Cubic Fe3PdP from first principles

This crystal was modelled from Fe3PdN (Pm-3m) by replacing N by P.

Method
Our DFT code relaxed the cell in r2SCAN, with our DFT code's soft PAW datasets, plane waves to 500 eV, Gaussian smearing of 0.1 eV. That geometry also served for the hybrid HSE06 (VASP). A copy was also relaxed with PBEsol (our DFT code).

Computing times, on virtual CPUs of a shared AMD EPYC server
Method | k-points | One run
r2SCAN (our DFT code) | 11×11×11 | 46 s on 1 CPU
r2SCAN (VASP) | 11×11×11 | not given
PBEsol (our DFT code) | 11×11×11 | 34 s on 1 CPU
SCAN (VASP) | 11×11×11 | not given
MS-PBEl (VASP) | 11×11×11 | not given
HSE06 (VASP) | 10×10×10 | not given
HSE12 (our DFT code) | 9×9×9 | 33 s on 12 CPUs
HSE12 (VASP) | 6×6×6 | not given
PBEsol+DMFT (w2dynamics) | 16×16×16 | not given
One run is the wall time to compute the 5-atom cell from scratch, at fixed geometry with those k-points, plus any analysis of its bands, orbitals and charges, which differs between methods. HSE06 (VASP) takes its exact exchange from every second k-point along each axis. DMFT's k-points and times are for primitive cells, which can have fewer atoms, and one run covers its bands and all the iterations of its loop.

A machine-learned potential finds that this structure, once disturbed, distorts and gains at least 415 meV per atom. r2SCAN tends to overstate a metal's moments. The formation energy's elemental references include orthorhombic P. HSE06 tends to make a metal's bands too wide and its moments too large, so a GGA is often nearer to measurement. The density of states is a broadened average over interpolated bands, and can be 20% or more from the value at the Fermi level itself. Bulk Fe3PdP was computed with parallel spins. At its relaxed geometry under PBEsol, the lower of two antiparallel starts ends about 70 meV per magnetic atom higher, and no other order was tried. That test may not hold for r2SCAN, which finds much larger moments.

Structure
The crystal is cubic (Pm-3m). Its primitive cell in extended XYZ format, in Å:
5
Lattice="4.2085 0 0 0 4.2085 0 0 0 4.2085" pbc="T T T"
P 2.104 2.104 2.104
Fe 0 2.104 2.104
Fe 2.104 0 2.104
Fe 2.104 2.104 0
Pd 0 0 0

Properties
Formation energy (eV/atom): r2SCAN gives 0.353, PBEsol gives 0.324
Spin moment per atom (μB): r2SCAN gives 1.73, HSE06 gives 1.84, PBEsol gives 1.44
Volume per atom (Å³): r2SCAN gives 14.91, PBEsol gives 13.96
Density of states at E_F (states/eV per atom): r2SCAN gives 1.15, HSE06 gives 0.20, PBEsol gives 1.14

It has no band gap in r2SCAN, and the states at the Fermi level are mainly Fe d. It has none in HSE06 or HSE12 either. The hybrid HSE06 in our DFT code has no result, as its electronic state failed the program's own checks. Dynamical mean-field theory (PBEsol+DMFT in w2dynamics; U = 7.2 eV and J = 0.82 eV on Fe d; U = 5.2 eV and J = 0.7 eV on Pd d; a static U of 2 eV on P p) describes the paramagnet at 600 K. Such results depend on U and J, and some true Mott insulators stay metals. The paramagnet is a metal whose carriers scatter strongly off the large moments of Fe, so no mass enhancement is given. It has unscreened d moments of up to 2.2 μB.

Stability
At 0 K, r2SCAN finds it unstable, with imaginary vibration at the zone centre (down to 122i cm⁻¹). In r2SCAN it is unstable against its elements.